Relaxed structures: GeSi7C8

Shear strain was applied to GeSi7C8 between [1-100] and [0001]. The strain is the decrease of the right angle between them, in hundredths of a radian. Only the atoms relaxed in the strained cells.

GeSi7C8 (P3m1), +0.75% shear strain between [1-100] and [0001], relaxed in PBE (Quantum ESPRESSO):
{"group": "Cm", "cell": {"a": 5.391, "b": 3.113, "c": 20.385, "beta": 90.43}, "sites": [["C", "2a", 0.0001, 0, 0.0017], ["C", "2a", 0.0002, 0, 0.2497], ["C", "2a", 0.0003, 0, 0.4977], ["C", "2a", 0.1668, 0.5, 0.1254], ["C", "2a", 0.1671, 0.5, 0.621], ["C", "2a", 0.3335, 0, 0.8773], ["C", "2a", 0.3337, 0, 0.3734], ["C", "2a", 0.4999, 0.5, 0.7546], ["Ge", "2a", 0.166, 0.5, 0.7194], ["Si", "2a", 0.0001, 0, 0.5909], ["Si", "2a", 0.1665, 0.5, 0.2188], ["Si", "2a", 0.3331, 0, 0.9708], ["Si", "2a", 0.3333, 0, 0.4668], ["Si", "2a", 0.4997, 0.5, 0.8469], ["Si", "2a", 0.4998, 0.5, 0.0948], ["Si", "2a", 0.4999, 0.5, 0.3428]]}

GeSi7C8 (P3m1), +1.5% shear strain between [1-100] and [0001], relaxed in PBE (Quantum ESPRESSO):
{"group": "Cm", "cell": {"a": 5.392, "b": 3.113, "c": 20.385, "beta": 90.86}, "sites": [["C", "2a", 0.0002, 0, 0.0017], ["C", "2a", 0.0003, 0, 0.2497], ["C", "2a", 0.0006, 0, 0.4977], ["C", "2a", 0.167, 0.5, 0.1254], ["C", "2a", 0.1675, 0.5, 0.621], ["C", "2a", 0.3336, 0, 0.8773], ["C", "2a", 0.3341, 0, 0.3734], ["C", "2a", 0.4997, 0.5, 0.7546], ["Ge", "2a", 0.1653, 0.5, 0.7194], ["Si", "2a", 0.0002, 0, 0.5909], ["Si", "2a", 0.1663, 0.5, 0.2188], ["Si", "2a", 0.3329, 0, 0.9708], ["Si", "2a", 0.3333, 0, 0.4668], ["Si", "2a", 0.4995, 0.5, 0.8469], ["Si", "2a", 0.4996, 0.5, 0.0948], ["Si", "2a", 0.4999, 0.5, 0.3428]]}

GeSi7C8 (P3m1), +2.25% shear strain between [1-100] and [0001], relaxed in PBE (Quantum ESPRESSO):
{"group": "Cm", "cell": {"a": 5.392, "b": 3.113, "c": 20.386, "beta": 91.29}, "sites": [["C", "2a", 0.0003, 0, 0.0017], ["C", "2a", 0.0005, 0, 0.2497], ["C", "2a", 0.0009, 0, 0.4977], ["C", "2a", 0.167, 0.5, 0.1254], ["C", "2a", 0.1678, 0.5, 0.621], ["C", "2a", 0.3338, 0, 0.8773], ["C", "2a", 0.3345, 0, 0.3734], ["C", "2a", 0.4995, 0.5, 0.7546], ["Ge", "2a", 0.1646, 0.5, 0.7194], ["Si", "2a", 0.0002, 0, 0.5909], ["Si", "2a", 0.1661, 0.5, 0.2188], ["Si", "2a", 0.3327, 0, 0.9707], ["Si", "2a", 0.3334, 0, 0.4668], ["Si", "2a", 0.4993, 0.5, 0.8469], ["Si", "2a", 0.4993, 0.5, 0.0948], ["Si", "2a", 0.4999, 0.5, 0.3428]]}
